Relaxed structures: Ti2WAl2

Biaxial strain was applied to Ti2WAl2 in the (001) plane. Positive strain is tensile. Indices refer to the conventional cell of the ordered crystal (C2/m). The atoms and the rest of the lattice relaxed, so that the only stress is the imposed one.

Ti2WAl2 (C2/m), relaxed in PBEsol:
{"group": "C2/m", "cell": {"a": 12.871, "b": 4.442, "c": 2.798, "beta": 101.48}, "sites": [["Al", "4i", 0.194, 0, 0.5009], ["Ti", "4i", 0.1024, 0.5, 0.8407], ["W", "2a", 0, 0, 0]]}

Ti2WAl2 (C2/m), relaxed in HSEsol:
{"group": "C2/m", "cell": {"a": 12.731, "b": 4.474, "c": 2.79, "beta": 101.07}, "sites": [["Al", "4i", 0.1934, 0, 0.5005], ["Ti", "4i", 0.1018, 0.5, 0.8379], ["W", "2a", 0, 0, 0]]}

Ti2WAl2 (C2/m), relaxed in HSE06:
{"group": "C2/m", "cell": {"a": 12.683, "b": 4.586, "c": 2.787, "beta": 100.56}, "sites": [["Al", "4i", 0.1929, 0, 0.508], ["Ti", "4i", 0.1012, 0.5, 0.834], ["W", "2a", 0, 0, 0]]}

Ti2WAl2 (C2/m), -2.4% biaxial strain in the (001) plane, relaxed in r2SCAN:
{"group": "C2/m", "cell": {"a": 12.593, "b": 4.367, "c": 2.856, "beta": 100.91}, "sites": [["Al", "4i", 0.1938, 0, 0.4961], ["Ti", "4i", 0.105, 0.5, 0.8449], ["W", "2a", 0, 0, 0]]}

Ti2WAl2 (C2/m), -2.4% biaxial strain in the (001) plane, relaxed in PBEsol:
{"group": "C2/m", "cell": {"a": 12.563, "b": 4.335, "c": 2.84, "beta": 100.95}, "sites": [["Al", "4i", 0.1938, 0, 0.4996], ["Ti", "4i", 0.1043, 0.5, 0.845], ["W", "2a", 0, 0, 0]]}

Ti2WAl2 (C2/m), -2.4% biaxial strain in the (001) plane, relaxed in HSEsol:
{"group": "C2/m", "cell": {"a": 12.424, "b": 4.368, "c": 2.83, "beta": 100.62}, "sites": [["Al", "4i", 0.1934, 0, 0.4996], ["Ti", "4i", 0.1037, 0.5, 0.8419], ["W", "2a", 0, 0, 0]]}

Ti2WAl2 (C2/m), -2.4% biaxial strain in the (001) plane, relaxed in HSE06:
{"group": "C2/m", "cell": {"a": 12.378, "b": 4.476, "c": 2.837, "beta": 100.16}, "sites": [["Al", "4i", 0.1932, 0, 0.5039], ["Ti", "4i", 0.1034, 0.5, 0.8397], ["W", "2a", 0, 0, 0]]}

Ti2WAl2 (C2/m), -1.2% biaxial strain in the (001) plane, relaxed in r2SCAN:
{"group": "C2/m", "cell": {"a": 12.748, "b": 4.42, "c": 2.835, "beta": 101.15}, "sites": [["Al", "4i", 0.1939, 0, 0.4966], ["Ti", "4i", 0.1041, 0.5, 0.8428], ["W", "2a", 0, 0, 0]]}

Ti2WAl2 (C2/m), -1.2% biaxial strain in the (001) plane, relaxed in PBEsol:
{"group": "C2/m", "cell": {"a": 12.717, "b": 4.388, "c": 2.818, "beta": 101.2}, "sites": [["Al", "4i", 0.194, 0, 0.5001], ["Ti", "4i", 0.1033, 0.5, 0.8429], ["W", "2a", 0, 0, 0]]}

Ti2WAl2 (C2/m), -1.2% biaxial strain in the (001) plane, relaxed in HSEsol:
{"group": "C2/m", "cell": {"a": 12.577, "b": 4.422, "c": 2.809, "beta": 100.83}, "sites": [["Al", "4i", 0.1934, 0, 0.4998], ["Ti", "4i", 0.1028, 0.5, 0.8398], ["W", "2a", 0, 0, 0]]}

Ti2WAl2 (C2/m), -1.2% biaxial strain in the (001) plane, relaxed in HSE06:
{"group": "C2/m", "cell": {"a": 12.53, "b": 4.531, "c": 2.809, "beta": 100.33}, "sites": [["Al", "4i", 0.193, 0, 0.5062], ["Ti", "4i", 0.1023, 0.5, 0.8365], ["W", "2a", 0, 0, 0]]}

Ti2WAl2 (C2/m), +1.2% biaxial strain in the (001) plane, relaxed in r2SCAN:
{"group": "C2/m", "cell": {"a": 13.058, "b": 4.528, "c": 2.798, "beta": 101.71}, "sites": [["Al", "4i", 0.194, 0, 0.4979], ["Ti", "4i", 0.1024, 0.5, 0.8387], ["W", "2a", 0, 0, 0]]}

Ti2WAl2 (C2/m), +1.2% biaxial strain in the (001) plane, relaxed in PBEsol:
{"group": "C2/m", "cell": {"a": 13.026, "b": 4.495, "c": 2.78, "beta": 101.81}, "sites": [["Al", "4i", 0.194, 0, 0.5021], ["Ti", "4i", 0.1013, 0.5, 0.8385], ["W", "2a", 0, 0, 0]]}

Ti2WAl2 (C2/m), +1.2% biaxial strain in the (001) plane, relaxed in HSEsol:
{"group": "C2/m", "cell": {"a": 12.882, "b": 4.529, "c": 2.768, "beta": 101.31}, "sites": [["Al", "4i", 0.1931, 0, 0.5036], ["Ti", "4i", 0.1006, 0.5, 0.8353], ["W", "2a", 0, 0, 0]]}

Ti2WAl2 (C2/m), +1.2% biaxial strain in the (001) plane, relaxed in HSE06:
{"group": "C2/m", "cell": {"a": 12.834, "b": 4.642, "c": 2.771, "beta": 100.78}, "sites": [["Al", "4i", 0.1928, 0, 0.5094], ["Ti", "4i", 0.1, 0.5, 0.8318], ["W", "2a", 0, 0, 0]]}

Ti2WAl2 (C2/m), +2.4% biaxial strain in the (001) plane, relaxed in r2SCAN:
{"group": "C2/m", "cell": {"a": 13.213, "b": 4.582, "c": 2.781, "beta": 102.01}, "sites": [["Al", "4i", 0.1939, 0, 0.4992], ["Ti", "4i", 0.1014, 0.5, 0.8366], ["W", "2a", 0, 0, 0]]}

Ti2WAl2 (C2/m), +2.4% biaxial strain in the (001) plane, relaxed in PBEsol:
{"group": "C2/m", "cell": {"a": 13.177, "b": 4.548, "c": 2.763, "beta": 102.07}, "sites": [["Al", "4i", 0.194, 0, 0.8842], ["Ti", "4i", 0.1003, 0.5, 0.3642], ["W", "2a", 0, 0, 0]]}

Ti2WAl2 (C2/m), +2.4% biaxial strain in the (001) plane, relaxed in HSEsol:
{"group": "C2/m", "cell": {"a": 13.035, "b": 4.583, "c": 2.749, "beta": 101.56}, "sites": [["Al", "4i", 0.1928, 0, 0.5063], ["Ti", "4i", 0.0993, 0.5, 0.8328], ["W", "2a", 0, 0, 0]]}

Ti2WAl2 (C2/m), +2.4% biaxial strain in the (001) plane, relaxed in HSE06:
{"group": "C2/m", "cell": {"a": 12.986, "b": 4.697, "c": 2.756, "beta": 101.09}, "sites": [["Al", "4i", 0.1927, 0, 0.511], ["Ti", "4i", 0.0987, 0.5, 0.8294], ["W", "2a", 0, 0, 0]]}

Ti2WAl2 (C2/m), +2.4% biaxial strain in the (001) plane, other dimensions held, relaxed in r2SCAN:
{"group": "C2/m", "cell": {"a": 13.213, "b": 4.582, "c": 2.818, "beta": 101.7}, "sites": [["Al", "4i", 0.1934, 0, 0.4957], ["Ti", "4i", 0.1014, 0.5, 0.8379], ["W", "2a", 0, 0, 0]]}

Ti2WAl2 (C2/m), +2.4% biaxial strain in the (001) plane, other dimensions held, relaxed in PBEsol:
{"group": "C2/m", "cell": {"a": 13.18, "b": 4.548, "c": 2.801, "beta": 101.75}, "sites": [["Al", "4i", 0.1934, 0, 0.4996], ["Ti", "4i", 0.1003, 0.5, 0.8376], ["W", "2a", 0, 0, 0]]}

Ti2WAl2 (C2/m), +2.4% biaxial strain in the (001) plane, other dimensions held, relaxed in HSEsol:
{"group": "C2/m", "cell": {"a": 13.035, "b": 4.583, "c": 2.793, "beta": 101.35}, "sites": [["Al", "4i", 0.1923, 0, 0.5023], ["Ti", "4i", 0.0994, 0.5, 0.834], ["W", "2a", 0, 0, 0]]}

Ti2WAl2 (C2/m), +2.4% biaxial strain in the (001) plane, other dimensions held, relaxed in HSE06:
{"group": "C2/m", "cell": {"a": 12.987, "b": 4.697, "c": 2.79, "beta": 100.82}, "sites": [["Al", "4i", 0.1922, 0, 0.508], ["Ti", "4i", 0.0988, 0.5, 0.8304], ["W", "2a", 0, 0, 0]]}
